Relaxed structures: InAlB2N4

One point defect at a time was put into InAlB2N4: B vacancy (site 1 of 2); Al-on-In antisite. The perfect cell has 32 atoms. Its lattice was held, and the atoms relaxed.

InAlB2N4 (Pm), relaxed in r2SCAN (VASP):
{"group": "Pm", "cell": {"a": 4.745, "b": 2.894, "c": 5.276, "beta": 90.33}, "sites": [["Al", "1a", 0.9955, 0, 0.8132], ["B", "1b", 0.0138, 0.5, 0.3598], ["B", "1b", 0.4966, 0.5, 0.6484], ["In", "1a", 0.5011, 0, 0.1724], ["N", "1a", 0.3963, 0, 0.7878], ["N", "1a", 0.9432, 0, 0.1873], ["N", "1b", 0.3318, 0.5, 0.4048], ["N", "1b", 0.8418, 0.5, 0.6263]]}

InAlB2N4 (Pm), relaxed in PBEsol (VASP):
{"group": "Pm", "cell": {"a": 4.745, "b": 2.877, "c": 5.27, "beta": 90.14}, "sites": [["Al", "1a", 0.9956, 0, 0.8137], ["B", "1b", 0.0122, 0.5, 0.3593], ["B", "1b", 0.4974, 0.5, 0.6488], ["In", "1a", 0.502, 0, 0.1717], ["N", "1a", 0.3983, 0, 0.787], ["N", "1a", 0.9436, 0, 0.1897], ["N", "1b", 0.3308, 0.5, 0.4054], ["N", "1b", 0.8401, 0.5, 0.6244]]}

A neutral B vacancy (site 1 of 2) in InAlB2N4 (Pm), 32-atom cell, spin-polarized, relaxed in r2SCAN (VASP):
31
Lattice="-4.7294 0 5.2623 4.7596 0 5.2899 -4.7445 5.7881 -0.0138" pbc="T T T"
Al -4.835 5.764 0.988
N -2.795 2.799 1.104
B -2.415 4.226 1.845
B -2.361 1.447 1.856
N -0.761 1.447 1.983
N 1.49 1.447 2.973
N -3.083 1.447 3.209
N -3.176 4.271 3.162
B 0.051 1.447 3.312
B -4.689 4.288 3.384
In 2.357 0.045 4.267
N -5.029 2.855 4.277
N -0.228 2.938 4.312
N -4.973 5.744 4.298
In -7.058 5.786 4.44
In -2.314 2.896 4.454
Al -4.673 5.727 6.248
Al -4.82 2.918 6.264
Al 0.071 2.955 6.262
N -3.021 3.337 6.309
N -7.766 5.346 6.295
N 1.965 0.095 6.394
B -2.4 4.456 7.121
N -0.357 1.447 7.259
N -0.768 4.325 7.282
N -5.512 4.357 7.268
N -3.161 4.411 8.438
B 0.148 1.447 8.717
B -4.674 4.394 8.661
In -2.373 2.85 9.529
N -0.27 0.039 9.567

A neutral B vacancy (site 1 of 2) in InAlB2N4 (Pm), 32-atom cell, spin-polarized, relaxed in PBEsol (VASP):
31
Lattice="-4.7387 0 5.2642 4.7511 0 5.2757 -4.7449 5.7547 -0.0058" pbc="T T T"
Al -4.833 5.729 0.989
N -2.778 2.777 1.112
B -2.405 4.191 1.842
B -2.349 1.439 1.858
N -0.764 1.439 1.992
N 1.476 1.439 2.994
N -3.082 1.439 3.209
N -3.187 4.241 3.155
B 0.025 1.439 3.336
B -4.709 4.267 3.384
In 2.362 0.039 4.265
N -5.029 2.847 4.261
N -0.236 2.912 4.288
N -4.981 5.72 4.282
In -2.322 0 4.479
In -2.322 2.877 4.479
Al -4.827 2.903 6.259
Al 0.062 2.925 6.26
N -3.038 3.335 6.309
N -7.782 5.297 6.303
Al -4.683 5.708 6.255
N 1.973 0.1 6.388
B -2.398 4.441 7.112
N -0.399 1.439 7.243
N -5.534 4.329 7.277
N -0.789 4.303 7.283
N -3.181 4.391 8.425
B 0.123 1.439 8.669
B -4.703 4.365 8.653
N -0.278 0.031 9.537
In -2.376 2.838 9.529

A neutral Al-on-In antisite in InAlB2N4 (Pm), 32-atom cell, relaxed in r2SCAN (VASP):
32
Lattice="-4.7294 0 5.2623 4.7596 0 5.2899 -4.7445 5.7881 -0.0138" pbc="T T T"
Al -0.111 0 0.958
N -2.852 2.935 1.148
B -2.364 1.496 1.836
B -2.377 4.379 1.878
N -0.731 1.457 1.988
N -3.181 1.425 3.111
N 1.658 1.346 3.249
N -3.086 4.442 3.235
B 0.101 1.413 3.42
B -4.644 4.375 3.406
N -0.268 0 4.281
Al 2.366 0 4.314
N -4.991 2.921 4.278
N -0.247 2.867 4.291
In -2.367 0 4.375
In -2.359 2.89 4.371
Al 0.063 0 6.226
N 1.971 0 6.197
Al -4.739 2.892 6.255
Al 0.005 2.896 6.269
N -2.896 0 6.4
N -2.837 2.854 6.424
B -2.349 4.292 7.112
B -2.362 1.409 7.154
N -0.719 1.43 7.223
N -5.464 4.358 7.209
N -0.716 4.332 7.264
N -3.166 4.363 8.387
B 0.056 1.433 8.624
B -4.689 4.356 8.61
N -0.432 0 9.533
In -2.344 2.899 9.647

A neutral Al-on-In antisite in InAlB2N4 (Pm), 32-atom cell, relaxed in PBEsol (VASP):
32
Lattice="-4.7387 0 5.2642 4.7511 0 5.2757 -4.7449 5.7547 -0.0058" pbc="T T T"
Al -0.106 0 0.952
N -2.846 2.912 1.151
B -2.366 1.472 1.835
B -2.377 4.349 1.875
N -0.74 1.445 1.998
N -3.19 1.415 3.111
N 1.645 1.345 3.233
N -3.1 4.41 3.227
B 0.088 1.411 3.41
B -4.657 4.344 3.404
N -0.266 0 4.27
Al 2.355 0 4.308
N -4.997 2.893 4.264
N -0.252 2.861 4.27
In -2.365 0 4.379
In -2.362 2.872 4.371
Al 0.051 0 6.226
N 1.973 0 6.207
Al -4.751 2.874 6.251
Al -0.006 2.881 6.257
N -2.896 0 6.402
N -2.84 2.843 6.421
B -2.371 1.406 7.145
B -2.36 4.283 7.105
N -0.742 1.424 7.225
N -5.486 4.33 7.219
N -0.734 4.309 7.268
N -3.184 4.339 8.381
B 0.034 1.429 8.625
B -4.711 4.326 8.619
N -0.445 0 9.514
In -2.356 2.883 9.641
